Crystal record: Sc4SiTe2S (P2/m)

The starting structure is a calculated one from the Alexandria database (agm004814826).

How was it computed?
VASP relaxed the cell in r2SCAN, with PBE PAW potentials (Si, S, Sc_sv, Te), a 450 eV cutoff, Gaussian smearing of 0.1 eV. A copy was also relaxed with PBEsol (VASP), the machine-learned potential PET-OMAD-S and SG4 (VASP).

Computing times, on virtual CPUs of a shared Intel Xeon server
Method | k-points | One run
r2SCAN (VASP) | 6×10×6 | not given
r2SCAN (GPAW) | 6×10×6 | 18 min on 8 CPUs
PBEsol (VASP) | 6×10×6 | not given
SG4 (VASP) | 6×10×6 | not given
PET-OMAD-S | n/a | under 1 s on 1 CPU
One run is the wall time to compute the 8-atom cell from scratch, at fixed geometry with those k-points, plus any analysis of its bands, orbitals and charges, which differs between methods.

The formation energy's elemental references include the S8 molecule. SG4 is a GGA for solids, built on the semiclassical atom's expansion to fourth order. The density of states is a broadened average over interpolated bands, and can be 20% or more from the value at the Fermi level itself.

Where are the atoms?
data_Sc4SiTe2S
_symmetry_space_group_name_H-M 'P2/m'
_symmetry_Int_Tables_number 10
_cell_length_a 6.813
_cell_length_b 3.935
_cell_length_c 7.03
_cell_angle_alpha 90
_cell_angle_beta 108.9
_cell_angle_gamma 90
loop_
_atom_site_label
_atom_site_fract_x
_atom_site_fract_y
_atom_site_fract_z
Si1 0 0 0
S1 0.5 0.5 0
Sc1 0.739 0 0.2075
Sc2 0.2347 0.5 0.212
Te1 0 0.5 0.5
Te2 0.5 0 0.5

What does the calculation predict?
Property | Method and value
Formation energy (eV/atom) | r2SCAN gives −1.430, PBEsol gives −1.315, PET-OMAD-S gives −1.341, SG4 gives −1.305
Volume per atom (Å³) | r2SCAN gives 22.29, PBEsol gives 21.37, PET-OMAD-S gives 21.38, SG4 gives 21.27
Bulk modulus (GPa) | PET-OMAD-S gives 76
Density of states at E_F (states/eV per atom) | r2SCAN gives 0.42, PBEsol gives 0.41, SG4 gives 0.40

It has no band gap in r2SCAN, and the states at the Fermi level are mainly Sc d.

What is known of its stability?
At 0 K, PET-OMAD-S finds no imaginary vibration in a supercell of 64 atoms.